Relaxed structures: Sn2CGe

In Sn2CGe, one C atom in 8 was replaced by B or N. All runs used one cell of 32 atoms, in which the atoms and the lattice relaxed.

B substituting for C in Sn2CGe (Pmn21), 1 in 8, relaxed in PBEsol:
32
Lattice="-7.681 -0.0015 -5.5837 7.681 -0.0015 -5.5837 0 -8.003 -5.5859" pbc="T T T"
Ge -1.946 -6.891 -14.001
Ge 1.946 -6.891 -14.001
Sn 0 -3.248 -12.774
Sn -3.852 -6.712 -12.269
Sn 0 -6.717 -12.286
Sn 3.852 -6.712 -12.269
C -3.819 -4.795 -11.183
C 0 -4.804 -11.194
C 3.819 -4.795 -11.183
Ge 0 -1.12 -11.227
Sn -5.738 -4.753 -9.975
Sn -1.914 -4.772 -9.981
Sn 1.914 -4.772 -9.981
Sn 5.738 -4.753 -9.975
Sn -1.926 -1.278 -9.497
Sn 1.926 -1.278 -9.497
Ge -1.914 -6.926 -8.433
Ge 1.914 -6.926 -8.433
C -5.737 -3.208 -8.377
C -1.928 -3.192 -8.426
C 1.928 -3.192 -8.426
C 5.737 -3.208 -8.377
Sn -3.831 -3.232 -7.182
Sn 0 -3.245 -7.222
Sn 3.831 -3.232 -7.182
Sn 0 -6.74 -6.7
Ge 0 -1.107 -5.656
B 0 -4.796 -5.596
Ge -3.835 -1.098 -5.631
Ge 3.835 -1.098 -5.631
Sn -1.916 -1.305 -3.911
Sn 1.916 -1.305 -3.911

N substituting for C in Sn2CGe (Pmn21), 1 in 8, relaxed in PBEsol:
32
Lattice="-7.8666 0.0032 -5.4608 7.8666 0.0032 -5.4608 0 -7.9761 -5.4561" pbc="T T T"
Ge -1.957 -6.876 -13.698
Ge 1.957 -6.876 -13.698
Sn 0 -3.225 -12.51
Sn -3.915 -6.683 -12.037
Sn 0 -6.677 -12.041
Sn 3.915 -6.683 -12.037
C -3.884 -4.779 -10.937
C 0 -4.774 -10.935
C 3.884 -4.779 -10.937
Ge 0 -1.103 -10.949
Sn -1.944 -4.759 -9.768
Sn 1.944 -4.759 -9.768
Sn -5.838 -4.749 -9.791
Sn 5.838 -4.749 -9.791
Sn -1.963 -1.297 -9.298
Sn 1.963 -1.297 -9.298
Ge -1.959 -6.866 -8.195
Ge 1.959 -6.866 -8.195
C -5.902 -3.198 -8.213
C -1.961 -3.207 -8.191
C 1.961 -3.207 -8.191
C 5.902 -3.198 -8.213
Sn -3.943 -3.221 -7.035
Sn 0 -3.199 -7.025
Sn 3.943 -3.221 -7.035
Sn 0 -6.676 -6.529
N 0 -4.755 -5.468
Ge -3.93 -1.09 -5.483
Ge 0 -1.082 -5.477
Ge 3.93 -1.09 -5.483
Sn -1.964 -1.281 -3.83
Sn 1.964 -1.281 -3.83
